Crystal record: InLi2AgO2 (Cm)

InLi2AgO2 was built from KLi2AgO2 (Cm; itself made from KTlO by substitution) by replacing K by Cs, then replacing Cs by In.

VASP relaxed the cell in PBEsol, with PBE PAW potentials (Li_sv, O, Ag, In_d), a 520 eV cutoff, Gaussian smearing of 0.02 eV. That geometry also served for the hybrid HSE06@PBE (GPAW). A copy was also relaxed with the machine-learned potential SevenNet-l3i5.

Computing times, on virtual CPUs of a shared server
Method | k-points | One run
PBEsol (VASP) | 9×6×9 | not given
r2SCAN+rVV10 (VASP) | 9×6×9 | not given
HSE06@PBE (GPAW) | 5×3×5 | 6.9 min on 2 CPUs
SevenNet-l3i5 | n/a | under 1 s on 1 CPU
One run is the wall time to compute the 6-atom cell from scratch, at fixed geometry with those k-points, plus any analysis of its bands, orbitals and charges, which differs between methods.

An atom moved by 1.3 Å as the cell relaxed, so its bonds may not be those that it was built with. The cell's proportions changed by 24% as it relaxed. A machine-learned potential finds that this structure, once disturbed, distorts and gains at least 58 meV per atom.

The crystal is monoclinic (Cm). Its primitive cell in JSON:
{"lattice_angstrom": [[0.0, 3.007, 0.0], [-1.5795, 0.0, 5.1147], [5.1605, -1.5035, -0.1572]], "species": ["Li", "Li", "O", "O", "In", "Ag"], "fractional": [[0.7271, 0.8411, 0.4542], [0.282, 0.2233, 0.5639], [0.6602, 0.1498, 0.3204], [0.3624, 0.9331, 0.7248], [0.0179, 0.2106, 0.0358], [0.9504, 0.6422, 0.9009]]}

Band gap (eV): PBEsol gives 0.12, HSE06@PBE gives 0.55
Formation energy (eV/atom): PBEsol gives −1.131, SevenNet-l3i5 gives −1.118
Volume per atom (Å³): PBEsol gives 13.10, SevenNet-l3i5 gives 15.36
Highest TO phonon at Γ (cm⁻¹): PBEsol gives 501, SevenNet-l3i5 gives 485

At 0 K, PBEsol finds it unstable, with imaginary vibration at the zone centre (down to 66i cm⁻¹).